Relaxed structures: TiHfCN

A uniaxial stress strained TiHfCN along [0001]. Positive strain is tensile. The atoms and the rest of the lattice relaxed, so that the only stress is the imposed one.

TiHfCN (R3m), -1.5% uniaxial strain along [0001], relaxed in PBEsol:
{"group": "R3m", "cell": {"a": 3.137, "c": 15.02}, "sites": [["C", "3a", 0, 0, 0.7456], ["Hf", "3a", 0, 0, 0.4999], ["N", "3a", 0, 0, 0.2535], ["Ti", "3a", 0, 0, 0.001]]}

TiHfCN (R3m), +1.5% uniaxial strain along [0001], relaxed in PBEsol:
{"group": "R3m", "cell": {"a": 3.116, "c": 15.477}, "sites": [["C", "3a", 0, 0, 0.2544], ["Hf", "3a", 0, 0, 0.5005], ["N", "3a", 0, 0, 0.7467], ["Ti", "3a", 0, 0, 0.9985]]}

TiHfCN (R3m), +3% uniaxial strain along [0001], relaxed in PBEsol:
{"group": "R3m", "cell": {"a": 3.106, "c": 15.706}, "sites": [["C", "3a", 0, 0, 0.7457], ["Hf", "3a", 0, 0, 0.4994], ["N", "3a", 0, 0, 0.2533], ["Ti", "3a", 0, 0, 0.0017]]}

TiHfCN (R3m), +3% uniaxial strain along [0001], other dimensions held, relaxed in PBEsol:
{"group": "R3m", "cell": {"a": 3.126, "c": 15.706}, "sites": [["C", "3a", 0, 0, 0.7458], ["Hf", "3a", 0, 0, 0.4994], ["N", "3a", 0, 0, 0.2531], ["Ti", "3a", 0, 0, 0.0017]]}
